Relaxed structures: SnGe3O8

Biaxial strain was applied to SnGe3O8 in the (001) plane. Positive strain is tensile. Indices refer to the conventional cell of the ordered crystal (Pmmm). On the tetragonal axes of the simpler crystal in which Ge and Sn aren't told apart, (001) is of the type {110}. The atoms and the rest of the lattice relaxed, so that the only stress is the imposed one.

SnGe3O8 (Pmmm), relaxed in PBE (Quantum ESPRESSO):
{"group": "Pmmm", "cell": {"a": 2.995, "b": 6.46, "c": 6.509}, "sites": [["Ge", "1a", 0, 0, 0], ["Ge", "1f", 0.5, 0.5, 0], ["Ge", "1g", 0, 0.5, 0.5], ["O", "2m", 0, 0.3083, 0], ["O", "2n", 0, 0.2088, 0.5], ["O", "2s", 0.5, 0, 0.1824], ["O", "2t", 0.5, 0.5, 0.3074], ["Sn", "1d", 0.5, 0, 0.5]]}

SnGe3O8 (Pmmm), -3% biaxial strain in the (001) plane, relaxed in PBE (Quantum ESPRESSO):
{"group": "Pmmm", "cell": {"a": 2.905, "b": 6.266, "c": 6.564}, "sites": [["Ge", "1a", 0, 0, 0], ["Ge", "1f", 0.5, 0.5, 0], ["Ge", "1g", 0, 0.5, 0.5], ["O", "2m", 0, 0.3069, 0], ["O", "2n", 0, 0.2104, 0.5], ["O", "2s", 0.5, 0, 0.1837], ["O", "2t", 0.5, 0.5, 0.3062], ["Sn", "1d", 0.5, 0, 0.5]]}

SnGe3O8 (Pmmm), -1.5% biaxial strain in the (001) plane, relaxed in PBE (Quantum ESPRESSO):
{"group": "Pmmm", "cell": {"a": 2.95, "b": 6.363, "c": 6.535}, "sites": [["Ge", "1a", 0, 0, 0], ["Ge", "1f", 0.5, 0.5, 0], ["Ge", "1g", 0, 0.5, 0.5], ["O", "2m", 0, 0.3076, 0], ["O", "2n", 0, 0.2096, 0.5], ["O", "2s", 0.5, 0, 0.183], ["O", "2t", 0.5, 0.5, 0.3069], ["Sn", "1d", 0.5, 0, 0.5]]}

SnGe3O8 (Pmmm), +1.5% biaxial strain in the (001) plane, relaxed in PBE (Quantum ESPRESSO):
{"group": "Pmmm", "cell": {"a": 3.04, "b": 6.485, "c": 6.557}, "sites": [["Ge", "1a", 0, 0, 0], ["Ge", "1d", 0.5, 0, 0.5], ["Ge", "1g", 0, 0.5, 0.5], ["O", "2o", 0.5, 0.1819, 0], ["O", "2p", 0.5, 0.3078, 0.5], ["O", "2q", 0, 0, 0.309], ["O", "2r", 0, 0.5, 0.2079], ["Sn", "1f", 0.5, 0.5, 0]]}

SnGe3O8 (Pmmm), +3% biaxial strain in the (001) plane, relaxed in PBE (Quantum ESPRESSO):
{"group": "Pmmm", "cell": {"a": 3.085, "b": 6.463, "c": 6.653}, "sites": [["Ge", "1a", 0, 0, 0], ["Ge", "1d", 0.5, 0, 0.5], ["Ge", "1g", 0, 0.5, 0.5], ["O", "2o", 0.5, 0.1815, 0], ["O", "2p", 0.5, 0.3081, 0.5], ["O", "2q", 0, 0, 0.3098], ["O", "2r", 0, 0.5, 0.207], ["Sn", "1f", 0.5, 0.5, 0]]}

SnGe3O8 (Pmmm), +3% biaxial strain in the (001) plane, other dimensions held, relaxed in PBE (Quantum ESPRESSO):
{"group": "Pmmm", "cell": {"a": 3.085, "b": 6.509, "c": 6.653}, "sites": [["Ge", "1a", 0, 0, 0], ["Ge", "1d", 0.5, 0, 0.5], ["Ge", "1g", 0, 0.5, 0.5], ["O", "2o", 0.5, 0.1814, 0], ["O", "2p", 0.5, 0.3086, 0.5], ["O", "2q", 0, 0, 0.3102], ["O", "2r", 0, 0.5, 0.2067], ["Sn", "1f", 0.5, 0.5, 0]]}
